Relaxed structures: TaSiC2

One point defect at a time was put into TaSiC2: C vacancy (next to 3 Si and 1 Ta); Si-on-C antisite (next to 1 Si and 3 Ta); Si interstitial. The perfect cell has 32 atoms. Its lattice was held, and the atoms relaxed.

A neutral Si interstitial in TaSiC2 (P63mc), 32-atom cell, relaxed in PBEsol (VASP):
{"group": "P3m1", "cell": {"a": 6.38, "c": 11.05}, "sites": [["C", "1a", 0, 0, 0.7277], ["C", "1b", "1/3", "2/3", 0.2302], ["C", "1c", "2/3", "1/3", 0.0099], ["C", "1c", "2/3", "1/3", 0.5268], ["C", "3d", 0.1622, 0.3244, 0.5171], ["C", "3d", 0.1639, 0.3277, 0.0081], ["C", "3d", 0.3293, 0.1646, 0.2253], ["C", "3d", 0.5003, 0.0007, 0.7421], ["Si", "1a", 0, 0, 0.5577], ["Si", "1c", "2/3", "1/3", 0.1935], ["Si", "1c", "2/3", "1/3", 0.6908], ["Si", "3d", 0.1665, 0.3331, 0.1825], ["Si", "3d", 0.1775, 0.3551, 0.6914], ["Ta", "1a", 0, 0, 0.9271], ["Ta", "1b", "1/3", "2/3", 0.4259], ["Ta", "3d", 0.3657, 0.1828, 0.4164], ["Ta", "3d", 0.5003, 0.0006, 0.9345]]}
